Relaxed structures: Ca2Nb2O7

Films of Ca2Nb2O7 with (110) faces were cut to different thicknesses. Each has the bulk's composition, and bare surfaces. Indices refer to the conventional cell of the ordered crystal (C2/m). The in-plane lattice was held at the bulk's, and all atoms relaxed.

Ca2Nb2O7 (C2/m), relaxed in r2SCAN+rVV10:
{"group": "C2/m", "cell": {"a": 6.796, "b": 9.558, "c": 5.452, "beta": 100.82}, "sites": [["Ca", "4g", 0, 0.3113, 0], ["Nb", "4i", 0.2461, 0.5, 0.6044], ["O", "2c", 0, 0, 0.5], ["O", "4i", 0.0676, 0.5, 0.2893], ["O", "8j", 0.2311, 0.1607, 0.2097]]}

The (110) surface of Ca2Nb2O7 (C2/m), 5.5 Å film, relaxed in HSE06:
11
Lattice="5.4796 -0.0043 0 -0.6459 5.8704 0 0 0 17.7263" pbc="T T F"
O 1.579 1.62 6.598
O 3.62 4.027 6.593
Ca -0.216 5.56 7.245
Nb 2.436 2.965 7.46
O 1.204 4.099 8.258
O 3.379 2.108 8.863
O 0.075 0.122 9.468
Nb 4.323 1.252 10.267
Ca 0.849 4.531 10.481
O 3.139 0.19 11.133
O 5.18 2.597 11.129

The (110) surface of Ca2Nb2O7 (C2/m), 5.5 Å film, relaxed in PBEsol:
11
Lattice="5.4594 0 0 -0.6389 5.8428 0 0 0 17.7263" pbc="T T F"
O 1.558 1.602 6.592
O 3.615 4.023 6.588
Ca -0.222 5.539 7.256
Nb 2.422 2.955 7.459
O 1.184 4.093 8.262
O 3.369 2.101 8.863
O 0.094 0.109 9.464
Nb 4.315 1.248 10.268
Ca 0.861 4.506 10.47
O 3.123 0.18 11.139
O -0.28 2.601 11.134

The (110) surface of Ca2Nb2O7 (C2/m), 5.5 Å film, relaxed in r2SCAN:
11
Lattice="5.4698 -0.0033 0 -0.6436 5.8644 0 0 0 17.7263" pbc="T T F"
O 1.561 1.61 6.583
O 3.613 4.031 6.579
Ca -0.228 5.56 7.241
Nb 2.424 2.962 7.453
O 1.186 4.099 8.259
O 3.374 2.107 8.863
O 0.091 0.118 9.467
Nb 4.323 1.252 10.273
Ca 0.862 4.521 10.485
O 3.135 0.182 11.148
O -0.283 2.607 11.143

The (110) surface of Ca2Nb2O7 (C2/m), 5.5 Å film, relaxed in r2SCAN+rVV10:
11
Lattice="5.4561 0.0001 0 -0.6384 5.8303 0 0 0 17.7263" pbc="T T F"
O 1.556 1.597 6.577
O 3.604 4.016 6.574
Ca -0.233 5.532 7.241
Nb 2.418 2.946 7.45
O 1.18 4.076 8.26
O 3.367 2.097 8.863
O 0.098 0.117 9.467
Nb 4.315 1.248 10.276
Ca 0.871 4.492 10.485
O -0.279 2.597 11.149
O 3.129 0.178 11.152

The (110) surface of Ca2Nb2O7 (C2/m), 10.9 Å film, relaxed in HSE06:
22
Lattice="5.4796 -0.0043 0 -0.6459 5.8704 0 0 0 23.1782" pbc="T T F"
O 3.604 3.987 6.608
O 1.606 1.629 6.684
Ca -0.247 5.562 7.127
Nb 2.417 3 7.547
O 1.155 4.173 8.23
O 3.32 2.237 9.05
O 5.265 0.144 9.228
Nb 4.295 1.229 10.33
Ca 0.618 4.616 10.47
O -0.22 2.569 11.097
O 2.793 0.466 11.248
O 4.605 5.861 11.93
O 2.139 3.763 12.081
Ca 1.301 1.716 12.708
Nb 3.104 5.098 12.848
O 2.78 0.312 13.95
O 4.078 4.09 14.128
O 0.763 2.159 14.948
Nb 4.981 3.327 15.631
Ca 2.166 0.769 16.052
O 0.312 4.702 16.494
O 3.794 2.34 16.57

The (110) surface of Ca2Nb2O7 (C2/m), 10.9 Å film, relaxed in PBEsol:
22
Lattice="5.4594 0 0 -0.6389 5.8428 0 0 0 23.1782" pbc="T T F"
O 3.595 4.003 6.616
O 1.589 1.631 6.687
Ca -0.252 5.559 7.143
Nb 2.401 3.008 7.56
O 1.128 4.182 8.244
O 3.306 2.251 9.067
O 5.263 0.165 9.232
Nb 4.28 1.241 10.349
Ca 0.619 4.603 10.471
O -0.223 2.588 11.134
O 2.767 0.461 11.253
O 5.248 0 11.925
O 2.14 3.716 12.044
Ca 1.298 1.7 12.707
Nb 3.096 5.063 12.829
O 2.752 0.296 13.946
O 4.07 4.053 14.111
O 0.788 2.122 14.934
Nb 4.975 3.296 15.618
Ca 2.168 0.745 16.035
O 0.328 4.673 16.491
O 3.781 2.301 16.562

The (110) surface of Ca2Nb2O7 (C2/m), 10.9 Å film, relaxed in r2SCAN:
22
Lattice="5.4698 -0.0033 0 -0.6436 5.8644 0 0 0 23.1782" pbc="T T F"
O 3.585 4.018 6.588
O 1.59 1.642 6.671
Ca -0.27 5.589 7.116
Nb 2.397 3.025 7.54
O 1.12 4.197 8.223
O 3.304 2.28 9.058
O 5.253 0.17 9.224
Nb 4.274 1.254 10.338
Ca 0.613 4.621 10.464
O -0.233 2.592 11.134
O 2.773 0.466 11.248
O 4.613 5.856 11.931
O 2.15 3.733 12.044
Ca 1.303 1.705 12.715
Nb 3.113 5.068 12.84
O 2.777 0.288 13.955
O 4.082 4.042 14.12
O 0.796 2.128 14.955
Nb 4.99 3.297 15.638
Ca 2.187 0.736 16.063
O 0.327 4.684 16.507
O 3.801 2.304 16.59

The (110) surface of Ca2Nb2O7 (C2/m), 10.9 Å film, relaxed in r2SCAN+rVV10:
22
Lattice="5.4561 0.0001 0 -0.6384 5.8303 0 0 0 23.1782" pbc="T T F"
O 3.572 4.016 6.593
O 1.589 1.638 6.676
Ca -0.281 5.578 7.121
Nb 2.387 3.024 7.549
O 1.103 4.188 8.226
O 3.288 2.3 9.077
O 5.24 0.197 9.229
Nb 4.257 1.268 10.352
Ca 0.615 4.602 10.46
O -0.246 2.599 11.163
O 2.761 0.462 11.25
O 4.611 5.828 11.928
O 2.162 3.691 12.015
Ca 1.301 1.689 12.718
Nb 3.115 5.022 12.827
O 2.77 0.263 13.949
O 4.084 3.991 14.101
O 0.813 2.103 14.952
Nb 4.985 3.266 15.63
Ca 2.197 0.712 16.058
O 0.326 4.652 16.502
O 3.8 2.275 16.585

The (110) surface of Ca2Nb2O7 (C2/m), 16.4 Å film, relaxed in HSE06:
33
Lattice="5.4796 -0.0043 0 -0.6459 5.8704 0 0 0 28.6302" pbc="T T F"
O 3.606 3.988 6.589
O 1.587 1.643 6.672
Ca -0.246 5.561 7.119
Nb 2.416 3.006 7.531
O 1.171 4.188 8.228
O 3.324 2.223 9.021
O 5.26 0.117 9.225
Nb 4.294 1.223 10.307
Ca 0.632 4.632 10.476
O -0.206 2.575 11.042
O 2.793 0.487 11.226
O 5.243 -0.004 11.944
O 2.147 3.825 12.157
Ca 1.296 1.747 12.62
Nb 3.108 5.164 12.921
O 2.755 0.438 13.925
O 4.019 4.219 14.315
O 0.449 2.133 14.705
Nb 4.93 3.274 15.71
Ca 1.908 0.824 16.01
O 0.411 4.617 16.473
O 3.441 2.572 16.686
O 0.412 2.085 17.405
O 2.764 5.866 17.588
Ca 1.926 3.809 18.154
Nb 4.39 1.344 18.323
O 3.424 2.45 19.405
O 5.36 0.344 19.609
O 1.388 4.254 20.403
Nb 0.142 5.436 21.099
Ca 2.804 2.881 21.511
O 1.617 0.929 21.958
O 4.432 4.449 22.041

The (110) surface of Ca2Nb2O7 (C2/m), 16.4 Å film, relaxed in PBEsol:
33
Lattice="5.4594 0 0 -0.6389 5.8428 0 0 0 28.6302" pbc="T T F"
O 3.592 4.003 6.606
O 1.569 1.64 6.683
Ca -0.252 5.554 7.142
Nb 2.397 3.011 7.553
O 1.14 4.192 8.251
O 3.306 2.236 9.047
O 5.26 0.14 9.235
Nb 4.283 1.239 10.334
Ca 0.636 4.629 10.485
O -0.205 2.603 11.079
O 2.77 0.49 11.243
O 5.241 0.016 11.945
O 2.143 3.797 12.14
Ca 1.293 1.746 12.625
Nb 3.099 5.148 12.914
O 2.731 0.447 13.933
O 4.007 4.202 14.315
O 0.463 2.115 14.697
Nb 4.916 3.257 15.716
Ca 1.901 0.816 16.005
O 0.413 4.608 16.49
O 3.413 2.546 16.685
O 0.425 2.073 17.387
O 2.761 5.802 17.552
Ca 1.919 3.776 18.145
Nb 4.371 1.324 18.296
O 3.394 2.422 19.395
O 5.348 0.326 19.583
O 1.416 4.213 20.379
Nb 0.158 5.394 21.077
Ca 2.807 2.851 21.489
O 1.625 0.922 21.947
O 4.423 4.402 22.024

The (110) surface of Ca2Nb2O7 (C2/m), 16.4 Å film, relaxed in r2SCAN:
33
Lattice="5.4698 -0.0033 0 -0.6436 5.8644 0 0 0 28.6302" pbc="T T F"
O 1.564 1.663 6.647
O 3.58 4.027 6.557
Ca -0.274 5.594 7.096
Nb 2.389 3.039 7.512
O 1.131 4.22 8.211
O 3.303 2.274 9.015
O 5.245 0.152 9.209
Nb 4.272 1.261 10.302
Ca 0.625 4.655 10.461
O -0.22 2.616 11.061
O 2.769 0.507 11.216
O 5.244 0.016 11.935
O 2.147 3.824 12.128
Ca 1.289 1.761 12.619
Nb 3.109 5.166 12.911
O 2.747 0.453 13.923
O 4.013 4.215 14.315
O 0.452 2.116 14.707
Nb 4.916 3.264 15.719
Ca 1.91 0.809 16.011
O 0.409 4.61 16.502
O 3.425 2.551 16.696
O 0.43 2.062 17.414
O 2.776 5.818 17.569
Ca 1.93 3.779 18.169
Nb 4.397 1.306 18.328
O 3.424 2.414 19.421
O 5.366 0.293 19.615
O 1.424 4.214 20.419
Nb 0.166 5.395 21.118
Ca 2.829 2.839 21.534
O 1.635 0.907 21.983
O 4.445 4.404 22.073

The (110) surface of Ca2Nb2O7 (C2/m), 16.4 Å film, relaxed in r2SCAN+rVV10:
33
Lattice="5.4561 0.0001 0 -0.6384 5.8303 0 0 0 28.6302" pbc="T T F"
O 3.563 4.065 6.573
O 1.56 1.698 6.663
Ca -0.286 5.622 7.111
Nb 2.377 3.077 7.532
O 1.11 4.248 8.225
O 3.283 2.333 9.047
O 5.23 0.216 9.223
Nb 4.251 1.309 10.325
Ca 0.625 4.668 10.468
O -0.238 2.655 11.105
O 2.756 0.534 11.225
O 5.236 0.05 11.939
O 2.157 3.816 12.111
Ca 1.287 1.776 12.628
Nb 3.114 5.151 12.909
O 2.744 0.466 13.922
O 4.005 4.193 14.315
O 0.448 2.091 14.708
Nb 4.896 3.236 15.721
Ca 1.906 0.781 16.002
O 0.398 4.571 16.519
O 3.412 2.506 16.691
O 0.437 2.022 17.405
O 2.792 5.731 17.525
Ca 1.929 3.719 18.162
Nb 4.397 1.248 18.305
O 3.419 2.341 19.407
O 5.365 0.224 19.583
O 1.444 4.139 20.405
Nb 0.177 5.31 21.099
Ca 2.841 2.765 21.52
O 1.632 0.858 21.967
O 4.447 4.322 22.057
